Relaxed structures: Li3CuB4C4

In Li3CuB4C4, every Cu atom was replaced by Au or Hg. Each began in the structure of Li3CuB4C4, and the atoms and the lattice relaxed within its symmetry.

Li3AuB4C4 (P2/m), relaxed in PBE (GPAW):
{"group": "P2/m", "cell": {"a": 4.79, "b": 2.785, "c": 7.959, "beta": 101.5}, "sites": [["Au", "1e", 0.5, 0.5, 0], ["B", "2m", 0.2358, 0, 0.7242], ["B", "2n", 0.2577, 0.5, 0.2765], ["C", "2m", 0.0969, 0, 0.2829], ["C", "2n", 0.4035, 0.5, 0.7179], ["Li", "1a", 0, 0, 0], ["Li", "1f", 0, 0.5, 0.5], ["Li", "1g", 0.5, 0, 0.5]]}
